Relaxed structures: CsLiCu2Br6

In CsLiCu2Br6 at 1.5 GPa, every Cs atom was replaced by K or Rb. Each began in the structure of CsLiCu2Br6, and the atoms and the lattice relaxed at 1.5 GPa within its symmetry.

KLiCu2Br6 (I-4m2), at 1.5 GPa, relaxed in r2SCAN (VASP):
{"group": "I-4m2", "cell": {"a": 7.074, "c": 10.195}, "sites": [["Br", "4e", 0, 0, 0.2651], ["Br", "8g", 0.2425, 0.2425, 0], ["Cu", "2a", 0, 0, 0], ["Cu", "2b", 0, 0, 0.5], ["K", "2c", 0, 0.5, 0.25], ["Li", "2d", 0, 0.5, 0.75]]}

KLiCu2Br6 (I-4m2), at 1.5 GPa, relaxed in PBEsol (VASP):
{"group": "I-4m2", "cell": {"a": 7.009, "c": 9.933}, "sites": [["Br", "4e", 0, 0, 0.2557], ["Br", "8g", 0.2472, 0.2472, 0], ["Cu", "2a", 0, 0, 0], ["Cu", "2b", 0, 0, 0.5], ["K", "2c", 0, 0.5, 0.25], ["Li", "2d", 0, 0.5, 0.75]]}

RbLiCu2Br6 (I-4m2), at 1.5 GPa, relaxed in r2SCAN (VASP):
{"group": "I-4m2", "cell": {"a": 7.102, "c": 10.276}, "sites": [["Br", "4e", 0, 0, 0.2678], ["Br", "8g", 0.2411, 0.2411, 0], ["Cu", "2a", 0, 0, 0], ["Cu", "2b", 0, 0, 0.5], ["Li", "2d", 0, 0.5, 0.75], ["Rb", "2c", 0, 0.5, 0.25]]}

RbLiCu2Br6 (I-4m2), at 1.5 GPa, relaxed in PBEsol (VASP):
{"group": "I-4m2", "cell": {"a": 7.025, "c": 10.019}, "sites": [["Br", "4e", 0, 0, 0.2602], ["Br", "8g", 0.2449, 0.2449, 0], ["Cu", "2a", 0, 0, 0], ["Cu", "2b", 0, 0, 0.5], ["Li", "2d", 0, 0.5, 0.75], ["Rb", "2c", 0, 0.5, 0.25]]}
